Relaxed structures: AgAlGeS4

In AgAlGeS4, every Al atom was replaced by Sc or Ga. Each began in the structure of AgAlGeS4, and the atoms and the lattice relaxed within its symmetry.

AgAlGeS4 (I-4), relaxed in AM05 (VASP):
{"group": "I-4", "cell": {"a": 5.651, "c": 9.798}, "sites": [["Ag", "2a", 0, 0, 0], ["Al", "2b", 0, 0, 0.5], ["Ge", "2d", 0, 0.5, 0.75], ["S", "8g", 0.2213, 0.2435, 0.6331]]}

AgAlGeS4 (I-4), relaxed in SOGGA (VASP):
{"group": "I-4", "cell": {"a": 5.558, "c": 9.752}, "sites": [["Ag", "2a", 0, 0, 0], ["Al", "2b", 0, 0, 0.5], ["Ge", "2d", 0, 0.5, 0.75], ["S", "8g", 0.2284, 0.2387, 0.6358]]}

AgScGeS4 (I-4), relaxed in PBEsol (our DFT code):
{"group": "I-4", "cell": {"a": 5.743, "c": 10.225}, "sites": [["Ag", "2a", 0, 0, 0], ["Ge", "2d", 0, 0.5, 0.75], ["S", "8g", 0.2308, 0.2625, 0.6368], ["Sc", "2b", 0, 0, 0.5]]}

AgScGeS4 (I-4), relaxed in r2SCAN (our DFT code):
{"group": "I-4", "cell": {"a": 5.937, "c": 10.017}, "sites": [["Ag", "2a", 0, 0, 0], ["Ge", "2d", 0, 0.5, 0.75], ["S", "8g", 0.2196, 0.2681, 0.6348], ["Sc", "2b", 0, 0, 0.5]]}

AgScGeS4 (I-4), relaxed in AM05 (VASP):
{"group": "I-4", "cell": {"a": 5.844, "c": 10.136}, "sites": [["Ag", "2a", 0, 0, 0], ["Ge", "2d", 0, 0.5, 0.75], ["S", "8g", 0.2245, 0.268, 0.6341], ["Sc", "2b", 0, 0, 0.5]]}

AgScGeS4 (I-4), relaxed in SOGGA (VASP) (doubtful: it relaxed to a cell whose proportions differ from the given one's by over 8%):
{"group": "I-4", "cell": {"a": 5.678, "c": 10.26}, "sites": [["Ag", "2a", 0, 0, 0], ["Ge", "2d", 0, 0.5, 0.75], ["S", "8g", 0.2341, 0.2608, 0.6383], ["Sc", "2b", 0, 0, 0.5]]}

AgScGeS4 (I-4), relaxed in LDA (CP2K) (doubtful: it relaxed to a cell whose proportions differ from the given one's by over 8%):
{"group": "I-4", "cell": {"a": 5.473, "c": 10.542}, "sites": [["Ag", "2a", 0, 0, 0], ["Ge", "2d", 0, 0.5, 0.75], ["S", "8g", 0.2401, 0.2529, 0.6415], ["Sc", "2b", 0, 0, 0.5]]}

AgGaGeS4 (I-4), relaxed in PBEsol (our DFT code) (doubtful: two programs disagree under PBEsol):
{"group": "I-4", "cell": {"a": 5.599, "c": 9.789}, "sites": [["Ag", "2a", 0, 0, 0], ["Ga", "2b", 0, 0, 0.5], ["Ge", "2d", 0, 0.5, 0.75], ["S", "8g", 0.2294, 0.2398, 0.6367]]}

AgGaGeS4 (I-4), relaxed in r2SCAN (our DFT code) (doubtful: two programs disagree under PBEsol):
{"group": "I-4", "cell": {"a": 5.737, "c": 9.676}, "sites": [["Ag", "2a", 0, 0, 0], ["Ga", "2b", 0, 0, 0.5], ["Ge", "2d", 0, 0.5, 0.75], ["S", "8g", 0.2186, 0.2435, 0.6354]]}

AgGaGeS4 (I-4), relaxed in AM05 (VASP):
{"group": "I-4", "cell": {"a": 5.65, "c": 9.806}, "sites": [["Ag", "2a", 0, 0, 0], ["Ga", "2b", 0, 0, 0.5], ["Ge", "2d", 0, 0.5, 0.75], ["S", "8g", 0.2245, 0.2434, 0.635]]}

AgGaGeS4 (I-4), relaxed in SOGGA (VASP):
{"group": "I-4", "cell": {"a": 5.563, "c": 9.73}, "sites": [["Ag", "2a", 0, 0, 0], ["Ga", "2b", 0, 0, 0.5], ["Ge", "2d", 0, 0.5, 0.75], ["S", "8g", 0.2311, 0.2385, 0.6375]]}

AgGaGeS4 (I-4), relaxed in LDA (CP2K):
{"group": "I-4", "cell": {"a": 5.494, "c": 9.754}, "sites": [["Ag", "2a", 0, 0, 0], ["Ga", "2b", 0, 0, 0.5], ["Ge", "2d", 0, 0.5, 0.75], ["S", "8g", 0.2335, 0.2369, 0.639]]}

AgScGeS4 (I-4), held on the lattice of AgAlGeS4, relaxed in HSE06 (our DFT code):
{"group": "I-4", "cell": {"a": 5.772, "c": 9.671}, "sites": [["Ag", "2a", 0, 0, 0], ["Ge", "2d", 0, 0.5, 0.75], ["S", "8g", 0.232, 0.2579, 0.6416], ["Sc", "2b", 0, 0, 0.5]]}

AgScGeS4 (I-4), held on the lattice of AgAlGeS4, relaxed in PBEsol (our DFT code):
{"group": "I-4", "cell": {"a": 5.597, "c": 9.792}, "sites": [["Ag", "2a", 0, 0, 0], ["Ge", "2d", 0, 0.5, 0.75], ["S", "8g", 0.2449, 0.2512, 0.6439], ["Sc", "2b", 0, 0, 0.5]]}

AgScGeS4 (I-4), held on the lattice of AgAlGeS4, relaxed in r2SCAN (our DFT code):
{"group": "I-4", "cell": {"a": 5.74, "c": 9.653}, "sites": [["Ag", "2a", 0, 0, 0], ["Ge", "2d", 0, 0.5, 0.75], ["S", "8g", 0.2357, 0.2565, 0.6424], ["Sc", "2b", 0, 0, 0.5]]}

AgScGeS4 (I-4), held on the lattice of AgAlGeS4, relaxed in AM05 (VASP):
{"group": "I-4", "cell": {"a": 5.651, "c": 9.798}, "sites": [["Ag", "2a", 0, 0, 0], ["Ge", "2d", 0, 0.5, 0.75], ["S", "8g", 0.2403, 0.2557, 0.642], ["Sc", "2b", 0, 0, 0.5]]}

AgScGeS4 (I-4), held on the lattice of AgAlGeS4, relaxed in SOGGA (VASP):
{"group": "I-4", "cell": {"a": 5.558, "c": 9.752}, "sites": [["Ag", "2a", 0, 0, 0], ["Ge", "2d", 0, 0.5, 0.75], ["S", "8g", 0.2477, 0.25, 0.6453], ["Sc", "2b", 0, 0, 0.5]]}

AgScGeS4 (I-4), held on the lattice of AgAlGeS4, relaxed in LDA (CP2K):
{"group": "I-4", "cell": {"a": 5.483, "c": 9.766}, "sites": [["Ag", "2a", 0, 0, 0], ["Ge", "2d", 0, 0.5, 0.75], ["S", "8g", 0.2474, 0.7516, 0.3537], ["Sc", "2b", 0, 0, 0.5]]}
